Relaxed structures: Al2PAs

In Al2PAs, one As atom in 8 was replaced by Se or Sn. All runs used one cell of 32 atoms, in which the atoms and the lattice relaxed.

Se substituting for As in Al2PAs (P-4m2), 1 in 8, relaxed in PBE (VASP):
{"group": "I-42m", "cell": {"a": 11.19, "c": 11.287}, "sites": [["Al", "8i", 0.1256, 0.1256, 0.3702], ["Al", "8i", 0.1298, 0.1298, 0.8639], ["Al", "16j", 0.1247, 0.3749, 0.6308], ["As", "2b", 0, 0, 0.5], ["As", "4c", 0, 0.5, 0], ["As", "8i", 0.2495, 0.2495, 0.0012], ["P", "16j", 0.0011, 0.25, 0.2503], ["Se", "2a", 0, 0, 0]]}

Sn substituting for As in Al2PAs (P-4m2), 1 in 8, relaxed in PBE (VASP):
{"group": "I-42m", "cell": {"a": 11.279, "c": 11.341}, "sites": [["Al", "8i", 0.1245, 0.1245, 0.3711], ["Al", "8i", 0.1305, 0.1305, 0.861], ["Al", "16j", 0.1232, 0.3746, 0.1281], ["As", "2b", 0, 0, 0.5], ["As", "4c", 0, 0.5, 0], ["As", "8i", 0.2494, 0.2494, 0.5001], ["P", "16j", 0.0002, 0.2528, 0.2536], ["Sn", "2a", 0, 0, 0]]}
